Computed properties of Ta3Nb4VC6N2 (Cm)

This crystal was modelled from Ta3Nb4VN8 (Cm; itself made from NbN by substitution) by replacing 75% of the N by C in an ordered pattern.

Method
Our DFT code relaxed the cell in r2SCAN, with our DFT code's soft PAW datasets, plane waves to 500 eV, Gaussian smearing of 0.1 eV. A copy was also relaxed with the machine-learned potential MACE-MPA-0.

Computing times, on virtual CPUs of a shared Intel Xeon (Granite Rapids) server
Method | k-points | One run
r2SCAN (our DFT code) | 10×4×10 | 3 min on 6 CPUs
r2SCAN (VASP) | 10×4×10 | not given
r2SCAN+SOC (our DFT code) | 10×4×10 | 11 min on 6 CPUs
MACE-MPA-0 | n/a | under 1 s on 1 CPU
One run is the wall time to compute the 16-atom cell from scratch, at fixed geometry with those k-points, plus any analysis of its bands, orbitals and charges, which differs between methods.

The density of states is a broadened average over interpolated bands, and can be 20% or more from the value at the Fermi level itself. The formation energy's elemental references include diamond-cubic C.

Properties
Method | Formation energy (eV/atom) | Volume per atom (Å³) | Bulk modulus (GPa) | Density of states within 0.4 eV of E_F (states/eV per atom)
r2SCAN | −0.522 | 11.11 | n/a | 0.62
MACE-MPA-0 | −0.389 | 11.31 | 295 | n/a

It has no band gap in r2SCAN, and the states at the Fermi level are mainly Nb d and Ta d.

Stability
At 0 K, MACE-MPA-0 finds no imaginary vibration in a supercell of 64 atoms. Its r2SCAN energy of mixing from Ta3Nb4VN8 and Ta3Nb4VC8 in the Cm structure is −4 meV/atom.

Structure
data_Ta3Nb4VC6N2
_symmetry_space_group_name_H-M 'Cm'
_symmetry_Int_Tables_number 8
_cell_length_a 16.636
_cell_length_b 3.01
_cell_length_c 7.675
_cell_angle_alpha 90
_cell_angle_beta 112.36
_cell_angle_gamma 90
loop_
_atom_site_label
_atom_site_fract_x
_atom_site_fract_y
_atom_site_fract_z
N1 0.4585 0 0.0379
C1 0.8374 0 0.1695
C2 0.2075 0 0.2886
C3 0.5804 0 0.4152
N2 0.9601 0 0.5452
C4 0.338 0 0.6727
C5 0.7091 0 0.7918
C6 0.0725 0 0.9112
V1 0.4814 0 0.7706
Nb1 0.2322 0 0.0231
Nb2 0.3568 0 0.4019
Nb3 0.7291 0 0.5168
Nb4 0.1006 0 0.6514
Ta1 0.8557 0 0.8918
Ta2 0.6001 0 0.1396
Ta3 0.9806 0 0.2725